Relaxed structures: SiO2

In SiO2, every Si atom was replaced by C, Ge or Sn. Each began in the structure of SiO2, and the atoms and the lattice relaxed within its symmetry.

SiO2 (R32), relaxed in PBE+D3 (CP2K):
{"group": "R32", "cell": {"a": 7.961, "c": 7.887}, "sites": [["O", "9d", 0, 0.3324, 0], ["O", "9e", 0, 0.8081, 0.5], ["Si", "9e", 0, 0.2158, 0.5]]}

SnO2 (R32), relaxed in PBE+D3 (CP2K):
{"group": "R32", "cell": {"a": 9.374, "c": 9.336}, "sites": [["O", "9d", 0, 0.3136, 0], ["O", "9e", 0, 0.7981, 0.5], ["Sn", "9e", 0, 0.2181, 0.5]]}
